Relaxed structures: HfO2

Superlattices of HfO2 and ZrO2 were built with (001) interfaces. Each has n planes of Hf and then n of Zr, and n was varied. Each stands free: its atoms and lattice relaxed, so the two kinds of layer share one in-plane lattice. The two pure crystals are given unstrained, in the same structure.

HfZrO4 (P-4m2), 1 + 1 superlattice, relaxed in LDA (VASP):
{"group": "P-4m2", "cell": {"a": 3.544, "c": 5.095}, "sites": [["Hf", "1b", 0.5, 0.5, 0], ["O", "2g", 0, 0.5, 0.2049], ["O", "2g", 0, 0.5, 0.7094], ["Zr", "1d", 0, 0, 0.5]]}
